Crystal record: CaGdGaO4 (I4mm)

CaGdGaO4 was modelled from SrLaGaO4 (I4mm) by replacing La by Gd, then replacing Sr by Ca.

We optimised the atoms and lattice with plane-wave PBEsol in VASP, keeping the symmetry. For comparison we relaxed it with the machine-learned potential MACE-MPA-0+D3(BJ).

Computing times, on virtual CPUs of a shared server
Method | k-points | One run
PBEsol (VASP) | 7×7×7 | 2.4 min on 8 CPUs
MACE-MPA-0+D3(BJ) | n/a | under 1 s on 1 CPU
One run is the wall time to compute the 7-atom cell from scratch, at fixed geometry with those k-points, plus any analysis of its bands, orbitals and charges, which differs between methods.

A machine-learned potential finds that this structure, once disturbed, distorts and gains at least 36 meV per atom. PBEsol: Without U the 4f levels lie too near the Fermi level. The spins were started parallel, and another order may lie lower.

Property | Method and value
Band gap (eV) | PBEsol gives 2.90
Formation energy (eV/atom) | PBEsol gives −2.821, MACE-MPA-0+D3(BJ) gives −2.956
Spin moment per atom (μB) | PBEsol gives 1.00
Volume per atom (Å³) | PBEsol gives 12.02, MACE-MPA-0+D3(BJ) gives 12.19
Bulk modulus (GPa) | MACE-MPA-0+D3(BJ) gives 162

In PBEsol the valence edge is mainly O p; the conduction edge is mainly Gd f.

At 0 K, MACE-MPA-0+D3(BJ) finds it unstable, with imaginary vibration in a supercell of 56 atoms (down to 154i cm⁻¹).

Tetragonal, I4mm (No. 107), with a = 3.754 Å, c = 11.937 Å
O 4b (0, 1/2, 0.4934), 2a (0, 0, 0.8285), 2a (0, 0, 0.1740)
Ga 2a (0, 0, 0.0077)
Ca 2a (0, 0, 0.6441)
Gd 2a (0, 0, 0.3590)

Ga has 6 O at 1.88 to 2.14 Å.